Relaxed structures: Cu2ZnGeTe4

Biaxial strain was applied to Cu2ZnGeTe4 in the (100) plane. Positive strain is tensile. Indices refer to the conventional cell of the ordered crystal (I-42m). The atoms and the rest of the lattice relaxed, so that the only stress is the imposed one.

Cu2ZnGeTe4 (I-42m), relaxed in PBE (VASP):
{"group": "I-42m", "cell": {"a": 6.104, "c": 12.083}, "sites": [["Cu", "4d", 0, 0.5, 0.25], ["Ge", "2b", 0, 0, 0.5], ["Te", "8i", 0.2489, 0.2489, 0.6332], ["Zn", "2a", 0, 0, 0]]}

Cu2ZnGeTe4 (I-42m), relaxed in PBE+D3(BJ) (GPAW):
{"group": "I-42m", "cell": {"a": 5.999, "c": 11.889}, "sites": [["Cu", "4d", 0, 0.5, 0.25], ["Ge", "2b", 0, 0, 0.5], ["Te", "8i", 0.2497, 0.2497, 0.633], ["Zn", "2a", 0, 0, 0]]}

Cu2ZnGeTe4 (I-42m), -1% biaxial strain in the (100) plane, relaxed in r2SCAN (VASP):
{"group": "I222", "cell": {"a": 5.965, "b": 6.093, "c": 11.866}, "sites": [["Cu", "4j", 0, 0.5, 0.2507], ["Ge", "2c", 0, 0, 0.5], ["Te", "8k", 0.2491, 0.248, 0.3673], ["Zn", "2a", 0, 0, 0]]}

Cu2ZnGeTe4 (I-42m), -1% biaxial strain in the (100) plane, relaxed in PBE (VASP):
{"group": "I222", "cell": {"a": 6.043, "b": 6.17, "c": 11.962}, "sites": [["Cu", "4j", 0, 0.5, 0.2506], ["Ge", "2c", 0, 0, 0.5], ["Te", "8k", 0.2495, 0.2484, 0.3666], ["Zn", "2a", 0, 0, 0]]}

Cu2ZnGeTe4 (I-42m), -1% biaxial strain in the (100) plane, relaxed in PBE+D3(BJ) (CP2K):
{"group": "I222", "cell": {"a": 5.973, "b": 6.106, "c": 11.891}, "sites": [["Cu", "4j", 0, 0.5, 0.2517], ["Ge", "2c", 0, 0, 0.5], ["Te", "8k", 0.2487, 0.2509, 0.8668], ["Zn", "2a", 0, 0, 0]]}

Cu2ZnGeTe4 (I-42m), +1% biaxial strain in the (100) plane, relaxed in r2SCAN (VASP):
{"group": "I222", "cell": {"a": 5.959, "b": 6.086, "c": 12.106}, "sites": [["Cu", "4j", 0, 0.5, 0.2504], ["Ge", "2c", 0, 0, 0.5], ["Te", "8k", 0.2489, 0.2481, 0.6323], ["Zn", "2a", 0, 0, 0]]}

Cu2ZnGeTe4 (I-42m), +1% biaxial strain in the (100) plane, relaxed in PBE (VASP):
{"group": "I222", "cell": {"a": 6.036, "b": 6.165, "c": 12.204}, "sites": [["Cu", "4j", 0, 0.5, 0.2505], ["Ge", "2c", 0, 0, 0.5], ["Te", "8k", 0.2494, 0.2484, 0.633], ["Zn", "2a", 0, 0, 0]]}

Cu2ZnGeTe4 (I-42m), +1% biaxial strain in the (100) plane, relaxed in PBE+D3(BJ) (CP2K):
{"group": "I222", "cell": {"a": 5.961, "b": 6.093, "c": 12.131}, "sites": [["Cu", "4j", 0, 0.5, 0.2507], ["Ge", "2c", 0, 0, 0.5], ["Te", "8k", 0.2489, 0.2501, 0.1329], ["Zn", "2a", 0, 0, 0]]}

Cu2ZnGeTe4 (I-42m), +2% biaxial strain in the (100) plane, relaxed in r2SCAN (VASP):
{"group": "I222", "cell": {"a": 5.893, "b": 6.146, "c": 12.225}, "sites": [["Cu", "4j", 0, 0.5, 0.2506], ["Ge", "2c", 0, 0, 0.5], ["Te", "8k", 0.2493, 0.2478, 0.6321], ["Zn", "2a", 0, 0, 0]]}

Cu2ZnGeTe4 (I-42m), +2% biaxial strain in the (100) plane, relaxed in PBE (VASP):
{"group": "I222", "cell": {"a": 5.967, "b": 6.226, "c": 12.325}, "sites": [["Cu", "4j", 0, 0.5, 0.2509], ["Ge", "2c", 0, 0, 0.5], ["Te", "8k", 0.2498, 0.248, 0.6328], ["Zn", "2a", 0, 0, 0]]}

Cu2ZnGeTe4 (I-42m), +2% biaxial strain in the (100) plane, relaxed in PBE+D3(BJ) (GPAW):
{"group": "I222", "cell": {"a": 5.853, "b": 6.118, "c": 12.127}, "sites": [["Cu", "4j", 0, 0.5, 0.251], ["Ge", "2c", 0, 0, 0.5], ["Te", "8k", 0.2492, 0.2512, 0.1327], ["Zn", "2a", 0, 0, 0]]}

Cu2ZnGeTe4 (I-42m), +2% biaxial strain in the (100) plane, other dimensions held, relaxed in r2SCAN (VASP):
{"group": "I222", "cell": {"a": 6.025, "b": 6.146, "c": 12.225}, "sites": [["Cu", "4j", 0, 0.5, 0.2503], ["Ge", "2c", 0, 0, 0.5], ["Te", "8k", 0.2485, 0.2478, 0.6322], ["Zn", "2a", 0, 0, 0]]}

Cu2ZnGeTe4 (I-42m), +2% biaxial strain in the (100) plane, other dimensions held, relaxed in PBE (VASP):
{"group": "I222", "cell": {"a": 6.104, "b": 6.226, "c": 12.325}, "sites": [["Cu", "4j", 0, 0.5, 0.2504], ["Ge", "2c", 0, 0, 0.5], ["Te", "8k", 0.2488, 0.248, 0.633], ["Zn", "2a", 0, 0, 0]]}

Cu2ZnGeTe4 (I-42m), +2% biaxial strain in the (100) plane, other dimensions held, relaxed in PBE+D3(BJ) (CP2K):
{"group": "I222", "cell": {"a": 6.033, "b": 6.154, "c": 12.251}, "sites": [["Cu", "4j", 0, 0.5, 0.2505], ["Ge", "2c", 0, 0, 0.5], ["Te", "8k", 0.2489, 0.2498, 0.1331], ["Zn", "2a", 0, 0, 0]]}
